Computed properties of Ba3InO (Pm-3m)

The starting structure is a calculated one, made by putting other elements into a structure from the Materials Project or the Crystallography Open Database and relaxing it with the learned potential PET-OMat.

We optimised the atoms and lattice with plane-wave r2SCAN in our DFT code, keeping the symmetry. For comparison we relaxed it with PBEsol (our DFT code).

Computing times, on virtual CPUs of a shared AMD EPYC server
Method | k-points | One run
r2SCAN (our DFT code) | 7×7×7 | 9.6 s on 1 CPU
PBEsol (our DFT code) | 7×7×7 | 5.1 s on 1 CPU
LAK (VASP) | 7×7×7 | not given
HSE06 (our DFT code) | 6×6×6 | 89 s on 4 CPUs
HSE12s+SOC (our DFT code) | 6×6×6 | 3.7 min on 12 CPUs
One run is the wall time to compute the 5-atom cell from scratch, at fixed geometry with those k-points, plus any analysis of its bands, orbitals and charges, which differs between methods.

The plasma energy is the unscreened one, from the bands' slopes on the Fermi surface, which was sampled on a fine grid of its own, and not on the k-mesh. It is not the plasmon's energy, which is shifted by transitions between bands. Among metals that have been measured, Drude fits to optical data mostly come within 10% of such values for simple and noble metals. They are up to about 40% lower for transition metals and their compounds, and lower still for strongly correlated ones. The product ρλ of resistivity and mean free path follows from the Fermi surface alone, which was sampled on a fine grid of its own, and not on the k-mesh. It assumes one mean free path λ for all electrons, and gives neither ρ nor λ by itself. The smaller it is, the less resistivity a thin film's or wire's surfaces add. As a guide to real films it is rough: among metals that have been measured, fits to resistivity against thickness match it for some, and are larger for most, at times tenfold.

data_Ba3InO
_symmetry_space_group_name_H-M 'Pm-3m'
_symmetry_Int_Tables_number 221
_cell_length_a 5.504
_cell_length_b 5.504
_cell_length_c 5.504
_cell_angle_alpha 90
_cell_angle_beta 90
_cell_angle_gamma 90
loop_
_atom_site_label
_atom_site_fract_x
_atom_site_fract_y
_atom_site_fract_z
O1 0.5 0.5 0.5
In1 0 0 0
Ba1 0 0.5 0.5

At 0 K, PBEsol finds an imaginary vibration in a supercell of 40 atoms, which may only come from too few k-points, though BEEF-vdW in the program VASP finds no imaginary vibration at the zone centre.

Method | Formation energy (eV/atom) | Volume per atom (Å³) | Drude plasma energy (mean over directions), in eV | Resistivity times mean free path, ρλ (mean over directions), in 10⁻¹⁶ Ω m²
r2SCAN | −1.400 | 33.35 | 3.20 | 16.6
PBEsol | −1.282 | 31.79 | 3.33 | 15.9

It has no band gap in r2SCAN. It has none in HSE06 or HSE12s+SOC either.